Relaxed structures: K2LiNiF6

In K2LiNiF6, one K atom in 6 was replaced by Rb, Sr or Cs. All runs used one cell of 30 atoms, in which the atoms and the lattice relaxed.

K2LiNiF6 (Fm-3m), spin-polarized, relaxed in PBEsol:
{"group": "Fm-3m", "cell": {"a": 7.874}, "sites": [["F", "24e", 0, 0, 0.2614], ["K", "8c", 0.25, 0.25, 0.25], ["Li", "4a", 0, 0, 0], ["Ni", "4b", 0, 0, 0.5]]}

Rb substituting for K in K2LiNiF6 (Fm-3m), 1 in 6, spin-polarized, relaxed in PBEsol:
{"group": "I-4m2", "cell": {"a": 5.592, "c": 23.746}, "sites": [["F", "4e", 0, 0, 0.0787], ["F", "4e", 0, 0, 0.2554], ["F", "4e", 0, 0, 0.414], ["F", "8g", 0.2378, 0.2378, 0], ["F", "16j", 0.2361, 0.2403, 0.3353], ["K", "2c", 0, 0.5, 0.25], ["K", "4f", 0, 0.5, 0.0826], ["K", "4f", 0, 0.5, 0.5827], ["Li", "2b", 0, 0, 0.5], ["Li", "4e", 0, 0, 0.1653], ["Ni", "2a", 0, 0, 0], ["Ni", "4e", 0, 0, 0.3349], ["Rb", "2d", 0, 0.5, 0.75]]}

Rb substituting for K in K2LiNiF6 (Fm-3m), 1 in 6, spin-polarized, relaxed in r2SCAN (doubtful):
{"group": "I-4m2", "cell": {"a": 5.618, "c": 23.785}, "sites": [["F", "4e", 0, 0, 0.0749], ["F", "4e", 0, 0, 0.2551], ["F", "4e", 0, 0, 0.416], ["F", "8g", 0.2357, 0.2357, 0], ["F", "16j", 0.2414, 0.2449, 0.336], ["K", "2c", 0, 0.5, 0.25], ["K", "4f", 0, 0.5, 0.0838], ["K", "4f", 0, 0.5, 0.584], ["Li", "2b", 0, 0, 0.5], ["Li", "4e", 0, 0, 0.1701], ["Ni", "2a", 0, 0, 0], ["Ni", "4e", 0, 0, 0.3355], ["Rb", "2d", 0, 0.5, 0.75]]}

Rb substituting for K in K2LiNiF6 (Fm-3m), 1 in 6, spin-polarized, relaxed in HSE06 (doubtful: the cells may differ in a second way, such as a distortion that only some of them made, so their differences needn't come from the stated change):
{"group": "I-4m2", "cell": {"a": 5.63, "c": 24.259}, "sites": [["F", "4e", 0, 0, 0.0733], ["F", "4e", 0, 0, 0.2635], ["F", "4e", 0, 0, 0.4101], ["F", "8g", 0.2415, 0.2415, 0], ["F", "16j", 0.2407, 0.244, 0.3368], ["K", "2c", 0, 0.5, 0.25], ["K", "4f", 0, 0.5, 0.0819], ["K", "4f", 0, 0.5, 0.5819], ["Li", "2b", 0, 0, 0.5], ["Li", "4e", 0, 0, 0.1595], ["Ni", "2a", 0, 0, 0], ["Ni", "4e", 0, 0, 0.3366], ["Rb", "2d", 0, 0.5, 0.75]]}

Sr substituting for K in K2LiNiF6 (Fm-3m), 1 in 6, spin-polarized, relaxed in PBEsol:
30
Lattice="0 -3.9418 -3.9418 0 -3.9401 3.9401 -11.7992 -3.9409 -0.0008" pbc="T T T"
F -3.927 -3.936 -2.056
F -8.016 -7.807 -1.978
Sr -9.828 -5.905 -1.961
K -5.913 -5.905 -1.961
K -1.946 -5.905 -1.961
F -11.708 -7.808 -1.915
F -11.708 -5.952 -0.058
F -8.016 -5.888 -0.059
Ni -11.781 -7.876 0.009
F -9.943 -7.876 0.009
Li -7.794 -7.876 0.009
F -5.856 -7.876 0.009
Ni -3.93 -7.876 0.009
F -2.005 -7.876 0.009
Li -0.044 -7.876 0.009
F -3.927 -6.001 0.009
F -9.862 -3.935 0.01
Ni -7.917 -3.935 0.01
F -5.981 -3.935 0.01
Li -4.038 -3.935 0.01
F -1.815 -3.935 0.01
F -3.927 -1.868 0.011
F -8.016 -9.863 0.078
F -11.708 -9.8 0.077
F -11.708 -7.943 1.933
F -8.016 -7.944 1.997
K -9.844 -5.905 1.98
K -5.953 -5.905 1.98
K -1.985 -5.905 1.98
F -3.927 -3.934 2.077

Sr substituting for K in K2LiNiF6 (Fm-3m), 1 in 6, spin-polarized, relaxed in r2SCAN (doubtful):
30
Lattice="0 -3.9413 -3.9413 0 -3.9392 3.9392 -11.8871 -3.9403 -0.0011" pbc="T T T"
F -8.096 -7.81 -1.973
Sr -9.878 -5.905 -1.961
K -5.935 -5.905 -1.961
K -2.002 -5.905 -1.961
F -3.952 -3.935 -2.005
F -11.781 -7.814 -1.902
F -11.781 -5.964 -0.051
F -8.096 -5.893 -0.056
Ni -11.846 -7.874 0.009
F -10.057 -7.874 0.009
Li -7.797 -7.874 0.009
F -5.919 -7.874 0.009
Ni -3.953 -7.874 0.009
F -1.982 -7.874 0.009
Li -0.07 -7.874 0.009
F -3.952 -5.949 0.009
F -9.942 -3.934 0.01
Ni -7.991 -3.934 0.01
F -6.077 -3.934 0.01
Li -4.133 -3.934 0.01
F -1.73 -3.934 0.01
F -3.952 -1.918 0.011
F -8.096 -9.856 0.073
F -11.781 -9.785 0.069
F -11.781 -7.934 1.919
F -8.096 -7.939 1.991
K -9.908 -5.904 1.98
K -5.969 -5.904 1.98
K -2.03 -5.904 1.98
F -3.952 -3.933 2.026

Sr substituting for K in K2LiNiF6 (Fm-3m), 1 in 6, spin-polarized, relaxed in HSE06:
30
Lattice="0 -3.9713 -3.9713 0 -3.9602 3.9602 -12.0552 -3.9658 -0.0055" pbc="T T T"
Li -0.013 -3.965 -3.96
F -3.995 -3.965 -2.136
F -8.207 -7.857 -1.971
Sr -9.951 -5.945 -1.98
K -6.118 -5.945 -1.98
K -1.938 -5.945 -1.98
F -11.974 -7.871 -1.903
F -11.974 -6.022 -0.054
F -8.207 -5.954 -0.068
Ni -12.031 -7.925 0
F -10.262 -7.925 0
Li -7.899 -7.925 0
F -5.979 -7.925 0
Ni -3.998 -7.925 0
F -2.007 -7.925 0
F -3.995 -6.101 0
F -10.109 -3.959 0.006
Ni -8.104 -3.959 0.006
F -6.083 -3.959 0.006
Li -4.251 -3.959 0.006
F -1.755 -3.959 0.006
F -3.995 -1.818 0.011
F -8.207 -9.896 0.068
F -11.974 -9.829 0.054
F -11.974 -7.979 1.904
F -8.207 -7.994 1.971
K -10.024 -5.94 1.986
K -6.193 -5.94 1.986
K -1.98 -5.94 1.986
F -3.995 -3.954 2.148

Cs substituting for K in K2LiNiF6 (Fm-3m), 1 in 6, spin-polarized, relaxed in PBEsol:
{"group": "I-4m2", "cell": {"a": 5.599, "c": 24.721}, "sites": [["Cs", "2d", 0, 0.5, 0.75], ["F", "4e", 0, 0, 0.075], ["F", "4e", 0, 0, 0.2679], ["F", "4e", 0, 0, 0.4136], ["F", "8g", 0.2412, 0.2412, 0], ["F", "16j", 0.2389, 0.2461, 0.3406], ["K", "2c", 0, 0.5, 0.25], ["K", "4f", 0, 0.5, 0.08], ["K", "4f", 0, 0.5, 0.5801], ["Li", "2b", 0, 0, 0.5], ["Li", "4e", 0, 0, 0.1522], ["Ni", "2a", 0, 0, 0], ["Ni", "4e", 0, 0, 0.3405]]}

Cs substituting for K in K2LiNiF6 (Fm-3m), 1 in 6, spin-polarized, relaxed in HSE06 (doubtful: the cells may differ in a second way, such as a distortion that only some of them made, so their differences needn't come from the stated change):
{"group": "I-4m2", "cell": {"a": 5.642, "c": 25.022}, "sites": [["Cs", "2d", 0, 0.5, 0.75], ["F", "4e", 0, 0, 0.071], ["F", "4e", 0, 0, 0.2714], ["F", "4e", 0, 0, 0.4135], ["F", "8g", 0.2405, 0.2405, 0], ["F", "16j", 0.2398, 0.2452, 0.3423], ["K", "2c", 0, 0.5, 0.25], ["K", "4f", 0, 0.5, 0.0798], ["K", "4f", 0, 0.5, 0.5798], ["Li", "2b", 0, 0, 0.5], ["Li", "4e", 0, 0, 0.1506], ["Ni", "2a", 0, 0, 0], ["Ni", "4e", 0, 0, 0.3422]]}
